Relaxed structures: Sr3V2O8

In Sr3V2O8, every Sr atom was replaced by Ca or Ba. Each began in the structure of Sr3V2O8, and the atoms and the lattice relaxed within its symmetry.

Ba3V2O8 (R-3m), relaxed in PBEsol (GPAW):
{"group": "R-3m", "cell": {"a": 5.748, "c": 21.269}, "sites": [["Ba", "3a", 0, 0, 0], ["Ba", "6c", 0, 0, 0.2052], ["O", "6c", 0, 0, 0.3275], ["O", "18h", 0.0087, 0.5043, 0.232], ["V", "6c", 0, 0, 0.4074]]}

Ca3V2O8 (C2), held on the lattice of Sr3V2O8, relaxed in PBEsol (GPAW):
{"group": "C2", "cell": {"a": 9.672, "b": 5.574, "c": 7.412, "beta": 115.73}, "sites": [["Ca", "2a", 0, 0.0431, 0], ["Ca", "4c", 0.2016, 0.9054, 0.6049], ["O", "4c", 0.0039, 0.7494, 0.7115], ["O", "4c", 0.0389, 0.2481, 0.3182], ["O", "4c", 0.1693, 0.4252, 0.0403], ["O", "4c", 0.2352, 0.4732, 0.7053], ["V", "4c", 0.0931, 0.4738, 0.7877]]}
